Relaxed structures: DyS

Films of DyS with (110) faces were cut to different thicknesses. Each has the bulk's composition, and bare surfaces. The in-plane lattice was held at the bulk's, and all atoms relaxed.

DyS (Fm-3m), spin-polarized, not the ground state, relaxed in PBEsol (our DFT code):
{"group": "Fm-3m", "cell": {"a": 5.505}, "sites": [["Dy", "4a", 0, 0, 0], ["S", "4b", 0, 0, 0.5]]}

DyS (Fm-3m), spin-polarized, not the ground state, relaxed in r2SCAN (VASP):
{"group": "Fm-3m", "cell": {"a": 5.623}, "sites": [["Dy", "4a", 0, 0, 0], ["S", "4b", 0, 0, 0.5]]}

The (110) surface of DyS (Fm-3m), 3.9 Å film, spin-polarized, not the ground state, relaxed in PBEsol (our DFT code):
4
Lattice="3.8925 0 0 0 5.5049 0 0 0 14.9463" pbc="T T F"
S 1.946 0 6.405
Dy 1.946 2.752 6.764
Dy 0 0 8.182
S 0 2.752 8.541

The (110) surface of DyS (Fm-3m), 3.9 Å film, spin-polarized, not the ground state, relaxed in r2SCAN (VASP):
4
Lattice="3.9773 0 0 0 5.6248 0 0 0 14.9463" pbc="T T F"
S 1.989 0 6.417
Dy 1.989 2.812 6.748
Dy 0 0 8.198
S 0 2.812 8.53
